Relaxed structures: AuCu9Ga2

Biaxial strain was applied to AuCu9Ga2 in the (0001) plane. Positive strain is tensile. The atoms and the rest of the lattice relaxed, so that the only stress is the imposed one.

AuCu9Ga2 (P3m1), -1.6% biaxial strain in the (0001) plane, relaxed in PBE (GPAW):
{"group": "P3m1", "cell": {"a": 2.685, "c": 25.507}, "sites": [["Au", "1a", 0, 0, 0.6654], ["Cu", "1a", 0, 0, 0.0059], ["Cu", "1a", 0, 0, 0.1666], ["Cu", "1a", 0, 0, 0.3271], ["Cu", "1a", 0, 0, 0.4938], ["Cu", "1b", "1/3", "2/3", 0.0862], ["Cu", "1b", "1/3", "2/3", 0.7573], ["Cu", "1c", "2/3", "1/3", 0.2467], ["Cu", "1c", "2/3", "1/3", 0.5737], ["Cu", "1c", "2/3", "1/3", 0.9257], ["Ga", "1a", 0, 0, 0.8412], ["Ga", "1b", "1/3", "2/3", 0.4104]]}

AuCu9Ga2 (P3m1), -0.8% biaxial strain in the (0001) plane, relaxed in PBE (GPAW):
{"group": "P3m1", "cell": {"a": 2.707, "c": 25.318}, "sites": [["Au", "1a", 0, 0, 0.6654], ["Cu", "1a", 0, 0, 0.0058], ["Cu", "1a", 0, 0, 0.1666], ["Cu", "1a", 0, 0, 0.3273], ["Cu", "1a", 0, 0, 0.4937], ["Cu", "1b", "1/3", "2/3", 0.0862], ["Cu", "1b", "1/3", "2/3", 0.7573], ["Cu", "1c", "2/3", "1/3", 0.2468], ["Cu", "1c", "2/3", "1/3", 0.5737], ["Cu", "1c", "2/3", "1/3", 0.9255], ["Ga", "1a", 0, 0, 0.8411], ["Ga", "1b", "1/3", "2/3", 0.4105]]}

AuCu9Ga2 (P3m1), +0.8% biaxial strain in the (0001) plane, relaxed in PBE (GPAW):
{"group": "P3m1", "cell": {"a": 2.751, "c": 24.936}, "sites": [["Au", "1a", 0, 0, 0.6655], ["Cu", "1a", 0, 0, 0.0057], ["Cu", "1a", 0, 0, 0.1666], ["Cu", "1a", 0, 0, 0.3275], ["Cu", "1a", 0, 0, 0.4936], ["Cu", "1b", "1/3", "2/3", 0.0862], ["Cu", "1b", "1/3", "2/3", 0.7574], ["Cu", "1c", "2/3", "1/3", 0.2469], ["Cu", "1c", "2/3", "1/3", 0.5737], ["Cu", "1c", "2/3", "1/3", 0.9253], ["Ga", "1a", 0, 0, 0.841], ["Ga", "1b", "1/3", "2/3", 0.4106]]}

AuCu9Ga2 (P3m1), +1.6% biaxial strain in the (0001) plane, relaxed in PBE (GPAW):
{"group": "P3m1", "cell": {"a": 2.773, "c": 24.741}, "sites": [["Au", "1a", 0, 0, 0.6655], ["Cu", "1a", 0, 0, 0.0059], ["Cu", "1a", 0, 0, 0.1665], ["Cu", "1a", 0, 0, 0.3274], ["Cu", "1a", 0, 0, 0.4934], ["Cu", "1b", "1/3", "2/3", 0.0862], ["Cu", "1b", "1/3", "2/3", 0.7575], ["Cu", "1c", "2/3", "1/3", 0.2468], ["Cu", "1c", "2/3", "1/3", 0.5737], ["Cu", "1c", "2/3", "1/3", 0.9255], ["Ga", "1a", 0, 0, 0.8412], ["Ga", "1b", "1/3", "2/3", 0.4104]]}

AuCu9Ga2 (P3m1), +1.6% biaxial strain in the (0001) plane, other dimensions held, relaxed in PBE (GPAW):
{"group": "P3m1", "cell": {"a": 2.773, "c": 25.112}, "sites": [["Au", "1a", 0, 0, 0.6654], ["Cu", "1a", 0, 0, 0.0058], ["Cu", "1a", 0, 0, 0.1666], ["Cu", "1a", 0, 0, 0.3275], ["Cu", "1a", 0, 0, 0.4936], ["Cu", "1b", "1/3", "2/3", 0.0862], ["Cu", "1b", "1/3", "2/3", 0.7572], ["Cu", "1c", "2/3", "1/3", 0.2469], ["Cu", "1c", "2/3", "1/3", 0.5737], ["Cu", "1c", "2/3", "1/3", 0.9255], ["Ga", "1a", 0, 0, 0.841], ["Ga", "1b", "1/3", "2/3", 0.4106]]}
